Computed properties of ScNb2Si2 (P4/mbm)

The starting structure is a calculated one from the Alexandria database (agm003018709).

The geometry is from r2SCAN (our DFT code, 500 eV cutoff) under symmetry constraints. Single-point runs followed with the hybrid HSE06 (our DFT code). Values from PBEsol (our DFT code) and the machine-learned potential SevenNet-l3i5 follow a separate relaxation.

Computing times, on virtual CPUs of a shared AMD EPYC server
Method | k-points | One run
r2SCAN (our DFT code) | 4×4×9 | 42 s on 1 CPU
r2SCAN (VASP) | 4×4×9 | not given
PBEsol (our DFT code) | 4×4×9 | 19 s on 1 CPU
r2SCAN+D3(BJ)-ATM (our DFT code) | 4×4×9 | 24 s on 1 CPU
HSE06 (our DFT code) | 4×4×9 | 46 s on 4 CPUs
HISS (our DFT code) | 4×4×9 | 40 s on 4 CPUs
SevenNet-l3i5 | n/a | under 1 s on 1 CPU
One run is the wall time to compute the 10-atom cell from scratch, at fixed geometry with those k-points, plus any analysis of its bands, orbitals and charges, which differs between methods.

HSE06 tends to make a metal's bands too wide and its moments too large, so a GGA is often nearer to measurement. The density of states is a broadened average over interpolated bands, and can be 20% or more from the value at the Fermi level itself.

The crystal is tetragonal (P4/mbm). Its primitive cell in fractional coordinates:
a, b, c = 6.898, 6.898, 3.455 Å; α, β, γ = 90°, 90°, 90°
Si 0.3754 0.8754 0
Si 0.6246 0.1246 0
Si 0.1246 0.3754 0
Si 0.8754 0.6246 0
Sc 0 0 0
Sc 0.5 0.5 0
Nb 0.1691 0.6691 0.5
Nb 0.8309 0.3309 0.5
Nb 0.3309 0.1691 0.5
Nb 0.6691 0.8309 0.5

Formation energy (eV/atom): r2SCAN gives −0.774, PBEsol gives −0.790, SevenNet-l3i5 gives −0.629
Volume per atom (Å³): r2SCAN gives 16.44, PBEsol gives 16.12, SevenNet-l3i5 gives 16.93
Bulk modulus (GPa): PBEsol gives 168, SevenNet-l3i5 gives 132
Density of states at E_F (states/eV per atom): r2SCAN gives 0.42, HSE06 gives 0.28, PBEsol gives 0.46
Shear modulus (GPa): PBEsol gives 121, SevenNet-l3i5 gives 79
Debye temperature from elasticity (K): PBEsol gives 589, SevenNet-l3i5 gives 482
Highest phonon at Γ (cm⁻¹): PBEsol gives 459, SevenNet-l3i5 gives 420

It has no band gap in r2SCAN, and the states at the Fermi level are mainly Nb d. It has none in HSE06 or HISS either.

At 0 K, PBEsol finds no imaginary vibration at the zone centre.